Relaxed structures: Fe2Co3Ni3

In Fe2Co3Ni3, a fraction x of the Ni atoms was replaced by Mn. Every composition used one cell of 16 atoms with 6 of these sites, and the atoms and the lattice relaxed.

Fe2Co3Mn3 (Pmmm), spin-polarized, relaxed in PBE (VASP) (doubtful):
{"group": "Pmmm", "cell": {"a": 3.5, "b": 3.506, "c": 7.052}, "sites": [["Co", "1e", 0, 0.5, 0], ["Co", "2t", 0.5, 0.5, 0.2505], ["Fe", "2q", 0, 0, 0.2472], ["Mn", "1b", 0.5, 0, 0], ["Mn", "1d", 0.5, 0, 0.5], ["Mn", "1g", 0, 0.5, 0.5]]}
